Relaxed structures: WO3

In WO3, a fraction x of the O atoms was replaced by S. Every composition used one cell of 12 atoms with 9 of these sites, and the atoms and the lattice relaxed.

WO3 (P6/mmm), relaxed in r2SCAN (VASP):
{"group": "P6/mmm", "cell": {"a": 7.404, "c": 3.808}, "sites": [["O", "3g", 0, 0.5, 0.5], ["O", "6l", 0.2142, 0.4284, 0], ["W", "3f", 0, 0.5, 0]]}

WSO2 (Cmmm), unstable to distortion according to a learned potential, relaxed in r2SCAN (VASP):
{"group": "Cmmm", "cell": {"a": 8.5, "b": 12.406, "c": 4.177}, "sites": [["O", "4f", 0.25, 0.25, 0.5], ["O", "8p", 0.1558, 0.3859, 0], ["S", "2c", 0, 0.5, 0.5], ["S", "4i", 0, 0.1623, 0], ["W", "2b", 0, 0.5, 0], ["W", "4e", 0.25, 0.25, 0]]}

WSO2 (Cmmm), unstable to distortion according to a learned potential, relaxed in PBEsol (VASP):
{"group": "Cmmm", "cell": {"a": 8.485, "b": 12.421, "c": 4.17}, "sites": [["O", "4f", 0.25, 0.25, 0.5], ["O", "8p", 0.1555, 0.3858, 0], ["S", "2c", 0, 0.5, 0.5], ["S", "4i", 0, 0.1639, 0], ["W", "2b", 0, 0.5, 0], ["W", "4e", 0.25, 0.25, 0]]}

WS2O (P6/mmm), unstable to distortion according to a learned potential, relaxed in PBEsol (VASP):
{"group": "P6/mmm", "cell": {"a": 9.102, "c": 3.78}, "sites": [["O", "3g", 0, 0.5, 0.5], ["S", "6l", 0.2142, 0.4284, 0], ["W", "3f", 0, 0.5, 0]]}

W3S7O2 (Cmmm), unstable to distortion according to a learned potential, relaxed in PBEsol (VASP):
{"group": "Cmmm", "cell": {"a": 9.044, "b": 15.765, "c": 4.121}, "sites": [["O", "4f", 0.25, 0.25, 0.5], ["S", "2c", 0, 0.5, 0.5], ["S", "4i", 0, 0.2166, 0], ["S", "8p", 0.1838, 0.3923, 0], ["W", "2b", 0, 0.5, 0], ["W", "4e", 0.25, 0.25, 0]]}

WS3 (P6/mmm), unstable to distortion according to a learned potential, relaxed in r2SCAN (VASP):
{"group": "P6/mmm", "cell": {"a": 9.062, "c": 4.652}, "sites": [["S", "3g", 0, 0.5, 0.5], ["S", "6l", 0.2122, 0.4245, 0], ["W", "3f", 0, 0.5, 0]]}
